Relaxed structures: Cu2ZnSnS4

In Cu2ZnSnS4, one Zn atom in 4 was replaced by Fe, Ge or Se. All runs used one cell of 32 atoms, in which the atoms and the lattice relaxed.

Cu2ZnSnS4 (I-42m), relaxed in HSE06:
{"group": "I-42m", "cell": {"a": 5.434, "c": 10.943}, "sites": [["Cu", "4d", 0, 0.5, 0.25], ["S", "8i", 0.2453, 0.2453, 0.8698], ["Sn", "2b", 0, 0, 0.5], ["Zn", "2a", 0, 0, 0]]}

Cu2ZnSnS4 (I-42m), relaxed in HISS:
{"group": "I-42m", "cell": {"a": 5.401, "c": 10.924}, "sites": [["Cu", "4d", 0, 0.5, 0.25], ["S", "8i", 0.2459, 0.2459, 0.8711], ["Sn", "2b", 0, 0, 0.5], ["Zn", "2a", 0, 0, 0]]}

Fe substituting for Zn in Cu2ZnSnS4 (I-42m), 1 in 4, spin-polarized, relaxed in HSE06:
{"group": "I-4m2", "cell": {"a": 7.703, "c": 21.806}, "sites": [["Cu", "16j", 0.2498, 0.2499, 0.1249], ["Fe", "2a", 0, 0, 0], ["S", "8i", 0, 0.2452, 0.9351], ["S", "8i", 0, 0.2455, 0.4348], ["S", "8i", 0, 0.2543, 0.1849], ["S", "8i", 0, 0.2549, 0.6847], ["Sn", "4e", 0, 0, 0.2502], ["Sn", "4f", 0, 0.5, 0.5002], ["Zn", "2b", 0, 0, 0.5], ["Zn", "2c", 0, 0.5, 0.25], ["Zn", "2d", 0, 0.5, 0.75]]}

Fe substituting for Zn in Cu2ZnSnS4 (I-42m), 1 in 4, spin-polarized, relaxed in PBEsol:
{"group": "I-4m2", "cell": {"a": 7.607, "c": 21.35}, "sites": [["Cu", "16j", 0.2483, 0.2486, 0.8758], ["Fe", "2a", 0, 0, 0], ["S", "8i", 0, 0.2298, 0.9341], ["S", "8i", 0, 0.2422, 0.4328], ["S", "8i", 0, 0.2579, 0.1832], ["S", "8i", 0, 0.2616, 0.6812], ["Sn", "4e", 0, 0, 0.2516], ["Sn", "4f", 0, 0.5, 0.5023], ["Zn", "2b", 0, 0, 0.5], ["Zn", "2c", 0, 0.5, 0.25], ["Zn", "2d", 0, 0.5, 0.75]]}

Fe substituting for Zn in Cu2ZnSnS4 (I-42m), 1 in 4, spin-polarized, relaxed in r2SCAN:
{"group": "I-4m2", "cell": {"a": 7.659, "c": 21.577}, "sites": [["Cu", "16j", 0.249, 0.2494, 0.8755], ["Fe", "2a", 0, 0, 0], ["S", "8i", 0, 0.238, 0.9343], ["S", "8i", 0, 0.2432, 0.4336], ["S", "8i", 0, 0.2567, 0.1839], ["S", "8i", 0, 0.2585, 0.6829], ["Sn", "4e", 0, 0, 0.2507], ["Sn", "4f", 0, 0.5, 0.5011], ["Zn", "2b", 0, 0, 0.5], ["Zn", "2c", 0, 0.5, 0.25], ["Zn", "2d", 0, 0.5, 0.75]]}

Fe substituting for Zn in Cu2ZnSnS4 (I-42m), 1 in 4, spin-polarized, relaxed in r2SCAN+rVV10:
{"group": "I-4m2", "cell": {"a": 7.63, "c": 21.474}, "sites": [["Cu", "16j", 0.249, 0.2494, 0.8755], ["Fe", "2a", 0, 0, 0], ["S", "8i", 0, 0.2374, 0.9341], ["S", "8i", 0, 0.2429, 0.4335], ["S", "8i", 0, 0.2571, 0.1837], ["S", "8i", 0, 0.259, 0.6827], ["Sn", "4e", 0, 0, 0.2508], ["Sn", "4f", 0, 0.5, 0.5012], ["Zn", "2b", 0, 0, 0.5], ["Zn", "2c", 0, 0.5, 0.25], ["Zn", "2d", 0, 0.5, 0.75]]}

Fe substituting for Zn in Cu2ZnSnS4 (I-42m), 1 in 4, spin-polarized, relaxed in HISS:
{"group": "I-4m2", "cell": {"a": 7.664, "c": 21.77}, "sites": [["Cu", "16j", 0.2495, 0.2498, 0.3749], ["Fe", "2a", 0, 0, 0], ["S", "8i", 0, 0.2459, 0.4355], ["S", "8i", 0, 0.2478, 0.9352], ["S", "8i", 0, 0.2539, 0.6857], ["S", "8i", 0, 0.254, 0.1855], ["Sn", "4e", 0, 0, 0.2499], ["Sn", "4f", 0, 0.5, 0], ["Zn", "2b", 0, 0, 0.5], ["Zn", "2c", 0, 0.5, 0.25], ["Zn", "2d", 0, 0.5, 0.75]]}

Ge substituting for Zn in Cu2ZnSnS4 (I-42m), 1 in 4, relaxed in HSE06:
{"group": "I-4m2", "cell": {"a": 7.774, "c": 21.863}, "sites": [["Cu", "16j", 0.2433, 0.2482, 0.3736], ["Ge", "2a", 0, 0, 0], ["S", "8i", 0, 0.2473, 0.4362], ["S", "8i", 0, 0.2505, 0.6869], ["S", "8i", 0, 0.2568, 0.1842], ["S", "8i", 0, 0.2622, 0.9276], ["Sn", "4e", 0, 0, 0.2476], ["Sn", "4f", 0, 0.5, 0.5022], ["Zn", "2b", 0, 0, 0.5], ["Zn", "2c", 0, 0.5, 0.25], ["Zn", "2d", 0, 0.5, 0.75]]}

Ge substituting for Zn in Cu2ZnSnS4 (I-42m), 1 in 4, relaxed in PBEsol:
{"group": "I-4m2", "cell": {"a": 7.672, "c": 21.562}, "sites": [["Cu", "16j", 0.2438, 0.2482, 0.3735], ["Ge", "2a", 0, 0, 0], ["S", "8i", 0, 0.2411, 0.4335], ["S", "8i", 0, 0.2551, 0.6847], ["S", "8i", 0, 0.2585, 0.9252], ["S", "8i", 0, 0.2621, 0.1819], ["Sn", "4e", 0, 0, 0.2474], ["Sn", "4f", 0, 0.5, 0.5013], ["Zn", "2b", 0, 0, 0.5], ["Zn", "2c", 0, 0.5, 0.25], ["Zn", "2d", 0, 0.5, 0.75]]}

Ge substituting for Zn in Cu2ZnSnS4 (I-42m), 1 in 4, relaxed in r2SCAN:
{"group": "I-4m2", "cell": {"a": 7.723, "c": 21.75}, "sites": [["Cu", "16j", 0.2433, 0.248, 0.3735], ["Ge", "2a", 0, 0, 0], ["S", "8i", 0, 0.2436, 0.4347], ["S", "8i", 0, 0.2528, 0.6859], ["S", "8i", 0, 0.2604, 0.9257], ["S", "8i", 0, 0.2605, 0.1828], ["Sn", "4e", 0, 0, 0.2471], ["Sn", "4f", 0, 0.5, 0.502], ["Zn", "2b", 0, 0, 0.5], ["Zn", "2c", 0, 0.5, 0.25], ["Zn", "2d", 0, 0.5, 0.75]]}

Ge substituting for Zn in Cu2ZnSnS4 (I-42m), 1 in 4, relaxed in r2SCAN+rVV10:
{"group": "I-4m2", "cell": {"a": 7.69, "c": 21.651}, "sites": [["Cu", "16j", 0.2429, 0.2478, 0.3734], ["Ge", "2a", 0, 0, 0], ["S", "8i", 0, 0.2434, 0.4347], ["S", "8i", 0, 0.253, 0.6858], ["S", "8i", 0, 0.2602, 0.9254], ["S", "8i", 0, 0.261, 0.1827], ["Sn", "4e", 0, 0, 0.247], ["Sn", "4f", 0, 0.5, 0.5021], ["Zn", "2b", 0, 0, 0.5], ["Zn", "2c", 0, 0.5, 0.25], ["Zn", "2d", 0, 0.5, 0.75]]}

Ge substituting for Zn in Cu2ZnSnS4 (I-42m), 1 in 4, relaxed in HISS:
{"group": "I-4m2", "cell": {"a": 7.731, "c": 21.818}, "sites": [["Cu", "16j", 0.2427, 0.248, 0.3735], ["Ge", "2a", 0, 0, 0], ["S", "8i", 0, 0.2482, 0.437], ["S", "8i", 0, 0.2499, 0.6876], ["S", "8i", 0, 0.2564, 0.1848], ["S", "8i", 0, 0.2633, 0.9281], ["Sn", "4e", 0, 0, 0.2474], ["Sn", "4f", 0, 0.5, 0.5023], ["Zn", "2b", 0, 0, 0.5], ["Zn", "2c", 0, 0.5, 0.25], ["Zn", "2d", 0, 0.5, 0.75]]}

Se substituting for Zn in Cu2ZnSnS4 (I-42m), 1 in 4, relaxed in HSE06:
32
Lattice="5.497 5.497 0 -5.492 5.492 0.0621 -0.066 -5.431 10.9106" pbc="T T T"
Zn -0.025 5.514 0.031
Sn -2.667 2.659 0.11
Sn 2.683 2.806 0.065
S -4.1 4.092 1.523
S 1.302 4.187 1.49
S -1.383 6.872 1.469
S -1.419 1.411 1.64
Cu -0.073 2.834 2.805
Cu -2.783 5.569 2.817
Cu 2.655 5.562 2.805
Cu -0.08 8.272 2.817
S 1.36 1.462 4.048
S 4.027 4.129 4.048
S -1.452 4.175 4.123
S 1.314 6.941 4.123
Sn -0.037 0.029 5.413
Zn -2.803 2.794 5.504
Zn 2.678 2.811 5.496
Sn -0.088 5.577 5.554
S -1.415 1.407 6.834
S 1.337 -1.345 6.864
S 4.018 1.471 6.931
S 1.331 4.158 6.925
Cu -2.709 0.016 8.147
Cu -0.024 2.701 8.147
Cu -0.078 -2.649 8.202
Cu 2.641 0.07 8.202
S -4.026 1.528 9.388
S -1.536 4.018 9.388
S -1.42 -1.309 9.564
S 1.301 1.412 9.564
Se 0.37 5.119 10.536

Se substituting for Zn in Cu2ZnSnS4 (I-42m), 1 in 4, relaxed in PBEsol:
32
Lattice="5.4055 5.4055 0 -5.4087 5.4087 0.0598 -0.0592 -5.3463 10.8108" pbc="T T T"
Sn 2.626 2.772 0.033
Zn -0.032 5.43 0.032
Sn -2.699 2.691 0.115
S 1.245 4.153 1.527
S -1.348 6.746 1.488
S -1.364 1.356 1.579
S -4.037 4.029 1.739
Cu -0.096 2.776 2.751
Cu -2.713 5.503 2.825
Cu 2.621 5.493 2.751
Cu -0.106 8.111 2.825
S 1.355 1.485 3.96
S 3.912 4.043 3.96
S -1.435 4.075 4.042
S 1.322 6.832 4.042
Sn -0.024 0.016 5.346
Zn -2.759 2.751 5.444
Zn 2.623 2.775 5.445
Sn -0.092 5.489 5.521
S -1.407 1.4 6.791
S 1.348 -1.356 6.851
S 3.912 1.485 6.91
S 1.334 4.063 6.92
Cu -0.069 -2.613 8.126
Cu -2.655 0.024 8.057
Cu 2.605 0.061 8.126
Cu -0.032 2.647 8.057
S -3.993 1.457 9.212
S -1.465 3.985 9.212
S -1.365 -1.255 9.42
S 1.247 1.357 9.42
Se 0.409 4.988 10.515

Se substituting for Zn in Cu2ZnSnS4 (I-42m), 1 in 4, relaxed in r2SCAN:
32
Lattice="5.4463 5.4463 0 -5.4556 5.4556 0.0544 -0.051 -5.3954 10.8889" pbc="T T T"
Sn 2.651 2.787 0.032
Zn -0.035 5.474 0.028
Sn -2.674 2.666 0.116
S 1.266 4.172 1.505
S -1.372 6.811 1.473
S -1.392 1.384 1.636
S -4.055 4.047 1.665
Cu -0.078 2.81 2.787
Cu -2.745 5.526 2.822
Cu 2.629 5.516 2.787
Cu -0.088 8.183 2.822
S 1.369 1.474 4.005
S 3.965 4.07 4.005
S -1.441 4.123 4.091
S 1.316 6.879 4.091
Sn -0.029 0.021 5.38
Zn -2.778 2.77 5.482
Zn 2.65 2.788 5.482
Sn -0.093 5.532 5.56
S -1.409 1.401 6.823
S 1.345 -1.353 6.867
S 3.958 1.481 6.943
S 1.337 4.101 6.94
Cu -2.683 0.029 8.119
Cu -0.037 2.675 8.119
Cu -0.064 -2.626 8.184
Cu 2.618 0.056 8.184
S -4.018 1.498 9.292
S -1.506 4.01 9.292
S -1.388 -1.277 9.511
S 1.269 1.38 9.511
Se 0.409 5.029 10.577

Se substituting for Zn in Cu2ZnSnS4 (I-42m), 1 in 4, relaxed in r2SCAN+rVV10:
32
Lattice="5.423 5.423 0 -5.4281 5.4281 0.0557 -0.0542 -5.3688 10.8479" pbc="T T T"
Sn 2.633 2.782 0.04
Zn -0.037 5.452 0.03
Sn -2.658 2.65 0.121
S 1.253 4.162 1.512
S -1.363 6.778 1.472
S -1.367 1.359 1.623
S -4.038 4.03 1.661
Cu -0.082 2.797 2.78
Cu -2.734 5.501 2.808
Cu 2.618 5.497 2.78
Cu -0.086 8.149 2.808
S 1.366 1.472 3.988
S 3.943 4.049 3.988
S -1.438 4.102 4.074
S 1.313 6.854 4.074
Sn -0.027 0.019 5.356
Zn -2.766 2.758 5.464
Zn 2.636 2.779 5.465
Sn -0.093 5.508 5.539
S 1.339 -1.347 6.846
S -1.403 1.395 6.797
S 3.936 1.479 6.923
S 1.332 4.083 6.92
Cu -2.664 0.023 8.086
Cu -0.031 2.656 8.086
Cu -0.067 -2.614 8.155
Cu 2.606 0.059 8.155
S -3.994 1.49 9.255
S -1.498 3.986 9.255
S -1.38 -1.27 9.476
S 1.262 1.372 9.476
Se 0.405 5.011 10.52

Se substituting for Zn in Cu2ZnSnS4 (I-42m), 1 in 4, relaxed in HISS:
32
Lattice="5.4791 5.4791 0 -5.4571 5.4571 0.0632 -0.0754 -5.4037 10.8772" pbc="T T T"
Zn -0.015 5.486 0.033
Sn -2.645 2.637 0.104
Sn 2.679 2.792 0.071
S -4.084 4.076 1.474
S 1.307 4.164 1.472
S -1.364 6.835 1.459
S -1.422 1.414 1.64
Cu -0.062 2.825 2.801
Cu -2.765 5.538 2.803
Cu 2.646 5.533 2.801
Cu -0.067 8.236 2.803
S 1.355 1.452 4.053
S 4.019 4.116 4.053
S -1.439 4.159 4.126
S 1.312 6.91 4.126
Sn -0.038 0.03 5.396
Zn -2.787 2.779 5.489
Zn 2.671 2.8 5.482
Sn -0.078 5.549 5.536
S 1.323 -1.331 6.83
S -1.405 1.397 6.8
S 4.007 1.464 6.9
S 1.329 4.143 6.894
Cu -2.691 0.012 8.121
Cu -0.02 2.683 8.121
Cu -0.084 -2.636 8.175
Cu 2.628 0.076 8.175
S -3.992 1.526 9.383
S -1.534 3.984 9.383
S -1.417 -1.308 9.551
S 1.299 1.409 9.551
Se 0.362 5.109 10.489
